Computed properties of Zr4Fe2Pt2Bi3Sb (C2)

This crystal was built from Zr2FeNiBi2 (I-42d) by replacing 25% of the Bi by Sb in an ordered pattern, then replacing Ni by Pt.

Method
Structure relaxed by HSE06 in our DFT code. Also run on that structure: LDA+U (VASP; U = 5.3 eV on Fe d, U = 5.3 eV on Ni d). Relaxed separately: r2SCAN (our DFT code).

Computing times, on virtual CPUs of a shared AMD EPYC server
Method | k-points | One run
HSE06 (our DFT code) | 3×3×3 | 2 min on 2 CPUs
r2SCAN (our DFT code) | 5×5×5 | 3.7 min on 1 CPU
LDA+U (VASP) | 5×5×5 | not given
r2SCAN-L (VASP) | 5×5×5 | not given
r2SCAN+rVV10 (our DFT code) | 5×5×5 | 1.8 min on 1 CPU
M05-2X (VASP) | 3×3×3 | not given
One run is the wall time to compute the 12-atom cell from scratch, at fixed geometry with those k-points, plus any analysis of its bands, orbitals and charges, which differs between methods. Semilocal runs correct the energies, forces and stresses of HSE06 (our DFT code) for a coarse k-mesh, and a single run's time leaves them out.

The properties listed below are for a state with no moment on Fe. Spin-orbit coupling is left out of the properties listed below, though the crystal holds Bi, Pt and Sb. The HSE06 k-mesh is coarse, which can put its gap about 0.05 eV off.

Structure
The crystal is monoclinic (C2). Its primitive cell in extended XYZ format, in Å:
12
Lattice="-3.1245 3.1551 6.2292 3.1771 -3.1551 6.2555 3.1245 3.1551 -6.2292" pbc="T T T"
Fe 0.062 3.197 3.144
Fe 6.253 0.042 0.003
Pt 3.141 -0.027 3.157
Pt 3.174 3.128 -0.01
Zr 1.595 1.679 4.688
Zr 1.667 -1.599 7.775
Zr 1.569 1.513 -1.554
Zr 1.523 4.711 1.602
Sb 4.72 1.474 -1.541
Bi 1.47 1.563 1.569
Bi -1.556 1.685 4.675
Bi 1.72 1.563 7.808

Stability
At 0 K, HSE06 finds no imaginary vibration at the zone centre.

Properties
Method | Band gap (eV) | Formation energy (eV/atom) | Volume per atom (Å³) | Harmonic-mean hole mass (m_e)
HSE06 | 1.43 | −0.521 | 20.69 | n/a
r2SCAN | 1.10 | −0.591 | 21.07 | 1.17
LDA+U | 0.95 | n/a | n/a | n/a

In HSE06 the gap is indirect. M05-2X typically makes a semiconductor's gap 2.1 eV too wide. The hybrid M05-2X in the program VASP disagrees on the band gap, giving 3.50 eV.